Relaxed structures: ZrS3

In ZrS3 at 4.5 GPa, every S atom was replaced by O, Se or Te. Each began in the structure of ZrS3, and the atoms and the lattice relaxed at 4.5 GPa within its symmetry.

ZrS3 (Cmcm), at 4.5 GPa, relaxed in r2SCAN+D3(BJ) (VASP):
{"group": "Cmcm", "cell": {"a": 5.005, "b": 17.396, "c": 3.582}, "sites": [["S", "4c", 0, 0.2782, 0.25], ["S", "8g", 0.206, 0.0817, 0.25], ["Zr", "4c", 0, 0.171, 0.75]]}

ZrS3 (Cmcm), at 4.5 GPa, relaxed in vdW-DF (SIESTA):
{"group": "Cmcm", "cell": {"a": 5.14, "b": 17.776, "c": 3.635}, "sites": [["S", "4c", 0, 0.2779, 0.75], ["S", "8g", 0.207, 0.083, 0.75], ["Zr", "4c", 0, 0.1716, 0.25]]}

ZrO3 (Cmcm), at 4.5 GPa, relaxed in r2SCAN+D3(BJ) (VASP):
{"group": "Cmcm", "cell": {"a": 3.971, "b": 13.839, "c": 3.264}, "sites": [["O", "4c", 0, 0.273, 0.75], ["O", "8g", 0.1885, 0.0823, 0.75], ["Zr", "4c", 0, 0.1657, 0.25]]}

ZrO3 (Cmcm), at 4.5 GPa, relaxed in rev-vdW-DF2 (VASP):
{"group": "Cmcm", "cell": {"a": 3.989, "b": 13.931, "c": 3.262}, "sites": [["O", "4c", 0, 0.2731, 0.25], ["O", "8g", 0.1893, 0.0825, 0.25], ["Zr", "4c", 0, 0.1662, 0.75]]}

ZrSe3 (Cmcm), at 4.5 GPa, relaxed in r2SCAN+D3(BJ) (VASP):
{"group": "Cmcm", "cell": {"a": 5.281, "b": 18.245, "c": 3.692}, "sites": [["Se", "4c", 0, 0.2785, 0.25], ["Se", "8g", 0.2232, 0.0816, 0.25], ["Zr", "4c", 0, 0.1698, 0.75]]}

ZrSe3 (Cmcm), at 4.5 GPa, relaxed in rev-vdW-DF2 (VASP):
{"group": "Cmcm", "cell": {"a": 5.261, "b": 17.997, "c": 3.648}, "sites": [["Se", "4c", 0, 0.2792, 0.25], ["Se", "8g", 0.2391, 0.0789, 0.25], ["Zr", "4c", 0, 0.1655, 0.75]]}

ZrTe3 (Cmcm), at 4.5 GPa, relaxed in r2SCAN+D3(BJ) (VASP):
{"group": "Cmcm", "cell": {"a": 5.816, "b": 19.393, "c": 3.835}, "sites": [["Te", "4c", 0, 0.2791, 0.25], ["Te", "8g", 0.2437, 0.0789, 0.25], ["Zr", "4c", 0, 0.1646, 0.75]]}

ZrTe3 (Cmcm), at 4.5 GPa, relaxed in rev-vdW-DF2 (VASP):
{"group": "Cmcm", "cell": {"a": 5.854, "b": 19.397, "c": 3.791}, "sites": [["Te", "4c", 0, 0.2803, 0.25], ["Te", "8g", 0.2451, 0.0781, 0.25], ["Zr", "4c", 0, 0.1647, 0.75]]}

ZrTe3 (Cmcm), at 4.5 GPa, relaxed in vdW-DF (SIESTA):
{"group": "Cmcm", "cell": {"a": 6.015, "b": 19.986, "c": 3.925}, "sites": [["Te", "4c", 0, 0.278, 0.25], ["Te", "8g", 0.2428, 0.0803, 0.25], ["Zr", "4c", 0, 0.1649, 0.75]]}
